Computed properties of ZrV2C3 (I4/mmm)

This crystal was derived from ZrTa2C3 (I4/mmm; itself made from TaC by substitution) by replacing Ta by V.

Method
Our DFT code relaxed the cell in PBEsol, with our DFT code's soft PAW datasets, plane waves to 420 eV, Gaussian smearing of 0.1 eV. A copy was also relaxed with the machine-learned potential PET-OMat-S.

Computing times, on virtual CPUs of a shared Intel Xeon (Granite Rapids) server
Method | k-points | One run
PBEsol (our DFT code) | 11×11×11 | 30 s on 1 CPU
r2SCAN (our DFT code) | 11×11×11 | 2.5 min on 1 CPU
PET-OMat-S | n/a | under 1 s on 1 CPU
One run is the wall time to compute the 6-atom cell from scratch, at fixed geometry with those k-points, plus any analysis of its bands, orbitals and charges, which differs between methods.

The formation energy's elemental references include diamond-cubic C. The plasma energy is the unscreened one, from the bands' slopes on the Fermi surface, which was sampled on a fine grid of its own, and not on the k-mesh. It is not the plasmon's energy, which is shifted by transitions between bands. Among metals that have been measured, Drude fits to optical data mostly come within 10% of such values for simple and noble metals. They are up to about 40% lower for transition metals and their compounds, and lower still for strongly correlated ones. The mean over directions is a root mean square. The product ρλ of resistivity and mean free path follows from the Fermi surface alone, which was sampled on a fine grid of its own, and not on the k-mesh. It assumes one mean free path λ for all electrons, and gives neither ρ nor λ by itself. The smaller it is, the less resistivity a thin film's or wire's surfaces add. As a guide to real films it is rough: among metals that have been measured, fits to resistivity against thickness match it for some, and are larger for most, at times tenfold. The mean over directions is a harmonic one.

Properties
Method | Formation energy (eV/atom) | Volume per atom (Å³) | Drude plasma energy (mean over directions), in eV | Resistivity times mean free path, ρλ (mean over directions), in 10⁻¹⁶ Ω m²
PBEsol | −0.474 | 10.17 | 4.84 | 8.69
PET-OMat-S | −0.467 | 10.49 | n/a | n/a

It has no band gap in PBEsol, and the states at the Fermi level are mainly V d.

Stability
At 0 K, PBEsol in the program VASP finds no imaginary vibration at the zone centre, though PET-OMat-S finds it unstable, with imaginary vibration in a supercell of 24 atoms (down to 43i cm⁻¹).

Structure
The crystal is tetragonal, I4/mmm (No. 139), with a = 3.081 Å, c = 12.858 Å. Its sites are C 4e (0, 0, 0.3254), 2a (0, 0, 0); Zr 2b (0, 0, 1/2); V 4e (0, 0, 0.1711).